Computed properties of FePtPd3Ni3 (P-4m2)

The starting structure is that of Ni3Fe (Pm-3m), with 1/2 of the Fe replaced by Pt and 1/2 of the Ni replaced by Pd in one ordered arrangement.

Structure relaxed by PBE in the program VASP. Relaxed separately: the machine-learned potential SevenNet-0.

Computing times, on virtual CPUs of a shared server
Method | k-points | One run
PBE (VASP) | 11×11×5 | 4.7 min on 2 CPUs
SevenNet-0 | n/a | under 1 s on 1 CPU
One run is the wall time to compute the 8-atom cell from scratch, at fixed geometry with those k-points, plus any analysis of its bands, orbitals and charges, which differs between methods.

The density of states is a broadened average over interpolated bands, and can be 20% or more from the value at the Fermi level itself. The spins were started parallel, and another order may lie lower. The k-mesh alone can make changes of about 3% in the density of states, so its trend here is hardly resolved.

{"space_group": "P-4m2 (No. 115)", "abc_angstrom": [3.751, 3.751, 7.652], "angles": [90, 90, 90], "sites": [["Fe", "1d", 0, 0, 0.5], ["Ni", "1b", 0.5, 0.5, 0], ["Ni", "2g", 0.5, 0, 0.2492], ["Pd", "2g", 0, 0.5, 0.2514], ["Pd", "1c", 0.5, 0.5, 0.5], ["Pt", "1a", 0, 0, 0]]}

At 0 K, SevenNet-0 finds no imaginary vibration in a supercell of 32 atoms.

Formation energy (eV/atom): PBE gives −0.036, SevenNet-0 gives −0.034
Spin moment per atom (μB): PBE gives 0.80
Volume per atom (Å³): PBE gives 13.45, SevenNet-0 gives 13.44
Bulk modulus (GPa): SevenNet-0 gives 189
Density of states at E_F (states/eV per atom): PBE gives 1.26

It has no band gap in PBE, and the states at the Fermi level are mainly Ni d and Pd d.